Na3Ba2CaSb2Bi (Amm2)

Na3Ba2CaSb2Bi was derived from Na3Sr3Sb2Bi (P-62m) by replacing Sr by Ba, then replacing 33.3% of the Ba by Ca in an ordered pattern.

Method
HSE06: hybrid DFT (VASP), gave the structure
r2SCAN: meta-GGA DFT (VASP), relaxed for itself
PET-OMAD-S+D3(BJ): machine-learned potential, relaxed for itself

Computing times, on virtual CPUs of a shared AMD EPYC server
Method | k-points | One run
HSE06 (VASP) | 2×2×3 | not given
r2SCAN (VASP) | 3×3×5 | not given
SCAN (GPAW) | 3×3×5 | 8 min on 6 CPUs
TASK (GPAW) | 3×3×5 | 4.5 min on 4 CPUs
HSE12s (VASP) | 2×2×3 | not given
PET-OMAD-S+D3(BJ) | n/a | under 1 s on 1 CPU
One run is the wall time to compute the 9-atom cell from scratch, at fixed geometry with those k-points, plus any analysis of its bands, orbitals and charges, which differs between methods. Semilocal runs correct the energies, forces and stresses of HSE06 (VASP) for a coarse k-mesh, and a single run's time leaves them out.

Spin-orbit coupling is left out of the properties listed below, though the crystal holds Bi and Sb. The HSE06 k-mesh is coarse, which can put its gap about 0.05 eV off.

Structure
The crystal is orthorhombic (Amm2). Its primitive cell in POSCAR format:
Na3Ba2CaSb2Bi
1.0
4.2588 0 7.3765
4.0577 0 -7.2604
0 4.9709 0
Na Ca Ba Sb Bi
3 1 2 2 1
Direct
0.2419 0 0
0.7539 0.7592 0
0.9946 0.2408 0
0.5862 0 0.5
0.4266 0.4238 0.5
0.0027 0.5762 0.5
0.3466 0.6848 0
0.6619 0.3152 0
0.9856 0 0.5

Properties
Property | HSE06 | r2SCAN | PET-OMAD-S+D3(BJ)
Band gap (eV) | 1.39 | 1.23 | n/a
Formation energy (eV/atom) | −0.927 | −0.994 | −0.849
Volume per atom (Å³) | 33.61 | 33.62 | 30.48
Bulk modulus (GPa) | n/a | n/a | 32
Harmonic-mean electron mass (m_e) | 0.133 | 0.351 | n/a
Harmonic-mean hole mass (m_e) | 0.30 | 0.33 | n/a

In HSE06 the gap is direct; the valence edge is mainly Bi p and Sb p. TASK in the program GPAW disagrees on the band gap, giving 1.92 eV. Local-orbital LDA in the program SIESTA disagrees on the band gap, giving 0.71 eV.

Stability
At 0 K, PET-OMAD-S+D3(BJ) finds no imaginary vibration in a supercell of 72 atoms. Its HSE06 energy of mixing from Na3Ba3Sb2Bi and Na3Ca3Sb2Bi in the P-62m structure is +3 meV/atom.